Triclinic YNbO4 from first principles

YNbO4 was derived from BiNbO4 (P-4m2; itself made from HfO2 by substitution) by replacing Bi by Sb, then replacing Sb by Y, then relaxing it anew from a structure of space group P-1.

How was it computed?
VASP relaxed the cell in PBEsol, with PBE PAW potentials (O, Y_sv, Nb_sv), a 520 eV cutoff, Gaussian smearing of 0.02 eV. That geometry also served for the hybrid HSE06@PBE (GPAW).

Computing times, on virtual CPUs of a shared server
Method | k-points | One run
PBEsol (VASP) | 3×3×2 | not given
rSCAN (Quantum ESPRESSO) | 3×3×2 | 4.4 min on 16 CPUs
HSE06@PBE (GPAW) | 2×1×1 | not given
One run is the wall time to compute the 24-atom cell from scratch, at fixed geometry with those k-points, plus any analysis of its bands, orbitals and charges, which differs between methods.

The relaxed crystal lies within 0.1 Å of the higher symmetry P21/c. In a test of crystals so near a higher symmetry, about one in twenty had stopped over 1 meV per atom short of its minimum. The HSE06@PBE k-mesh misses a band edge, which was reached by a step of 0.15 eV along the PBEsol bands.

Where are the atoms?
data_YNbO4
_symmetry_space_group_name_H-M 'P-1'
_symmetry_Int_Tables_number 2
_cell_length_a 5.256
_cell_length_b 7.421
_cell_length_c 7.558
_cell_angle_alpha 82.42
_cell_angle_beta 89.96
_cell_angle_gamma 89.84
loop_
_atom_site_label
_atom_site_fract_x
_atom_site_fract_y
_atom_site_fract_z
O1 0.9974 0.1098 0.3334
O2 0.0971 0.4311 0.187
O3 0.6233 0.3341 0.0667
O4 0.5068 0.1692 0.3808
O5 0.5964 0.5686 0.3136
O6 0.5053 0.1103 0.8337
O7 0.0031 0.8294 0.1193
O8 0.1216 0.6664 0.4332
Nb1 0.2743 0.6628 0.1753
Nb2 0.7757 0.3376 0.325
Y1 0.2247 0.1422 0.6109
Y2 0.2774 0.1446 0.1106

What does the calculation predict?
Method | Band gap (eV) | Formation energy (eV/atom) | Volume per atom (Å³)
PBEsol | 3.24 | −3.260 | 12.18
HSE06@PBE | 5.28 | n/a | n/a

In PBEsol the gap is indirect; the valence edge is mainly O p; the conduction edge is mainly Nb d.

What has been measured?
A sample of this composition has been made, with a cell that fits C2/c (quoted by Mindat.org (n.d.)).

What is known of its stability?
At 0 K, the machine-learned potential SevenNet-0 finds no imaginary vibration in a supercell of 48 atoms. In PBEsol another structure, of space group P4/nbm, lies 27 meV/atom lower.